Relaxed structures: GaSb

Shear strain was applied to GaSb between [110] and [001]. The strain is the decrease of the right angle between them, in hundredths of a radian. Only the atoms relaxed in the strained cells.

GaSb (F-43m), relaxed in AM05 (VASP):
{"group": "F-43m", "cell": {"a": 6.128}, "sites": [["Ga", "4a", 0, 0, 0], ["Sb", "4c", 0.25, 0.25, 0.25]]}

GaSb (F-43m), +0.75% shear strain between [110] and [001], relaxed in r2SCAN (VASP):
{"group": "Cm", "cell": {"a": 7.485, "b": 4.337, "c": 4.337, "beta": 124.98}, "sites": [["Ga", "2a", 0, 0, 0.9993], ["Sb", "2a", 0.25, 0.5, 0.2507]]}

GaSb (F-43m), +0.75% shear strain between [110] and [001], relaxed in PBEsol (Quantum ESPRESSO):
{"group": "Cm", "cell": {"a": 7.45, "b": 4.317, "c": 4.317, "beta": 124.98}, "sites": [["Ga", "2a", 0.5, 0.5, 0.0008], ["Sb", "2a", 0.25, 0, 0.7492]]}

GaSb (F-43m), +0.75% shear strain between [110] and [001], relaxed in AM05 (VASP):
{"group": "Cm", "cell": {"a": 7.479, "b": 4.333, "c": 4.333, "beta": 124.98}, "sites": [["Ga", "2a", 0, 0, 0.9992], ["Sb", "2a", 0.25, 0.5, 0.2508]]}

GaSb (F-43m), +1.5% shear strain between [110] and [001], relaxed in r2SCAN (VASP):
{"group": "Cm", "cell": {"a": 7.459, "b": 4.337, "c": 4.337, "beta": 124.69}, "sites": [["Ga", "2a", 0, 0, 0.9986], ["Sb", "2a", 0.25, 0.5, 0.2514]]}

GaSb (F-43m), +1.5% shear strain between [110] and [001], relaxed in PBEsol (Quantum ESPRESSO):
{"group": "Cm", "cell": {"a": 7.424, "b": 4.317, "c": 4.317, "beta": 124.69}, "sites": [["Ga", "2a", 0.4999, 0.5, 0.0016], ["Sb", "2a", 0.2501, 0, 0.7484]]}

GaSb (F-43m), +1.5% shear strain between [110] and [001], relaxed in AM05 (VASP):
{"group": "Cm", "cell": {"a": 7.452, "b": 4.333, "c": 4.333, "beta": 124.69}, "sites": [["Ga", "2a", 0, 0, 0.9985], ["Sb", "2a", 0.25, 0.5, 0.2515]]}

GaSb (F-43m), +2.25% shear strain between [110] and [001], relaxed in r2SCAN (VASP):
{"group": "Cm", "cell": {"a": 7.432, "b": 4.337, "c": 4.337, "beta": 124.4}, "sites": [["Ga", "2a", 0, 0, 0.9979], ["Sb", "2a", 0.25, 0.5, 0.2521]]}

GaSb (F-43m), +2.25% shear strain between [110] and [001], relaxed in PBEsol (Quantum ESPRESSO):
{"group": "Cm", "cell": {"a": 7.397, "b": 4.317, "c": 4.317, "beta": 124.4}, "sites": [["Ga", "2a", 0.4999, 0.5, 0.0023], ["Sb", "2a", 0.2501, 0, 0.7477]]}

GaSb (F-43m), +2.25% shear strain between [110] and [001], relaxed in AM05 (VASP):
{"group": "Cm", "cell": {"a": 7.426, "b": 4.333, "c": 4.333, "beta": 124.4}, "sites": [["Ga", "2a", 0.0001, 0, 0.9978], ["Sb", "2a", 0.2499, 0.5, 0.2522]]}
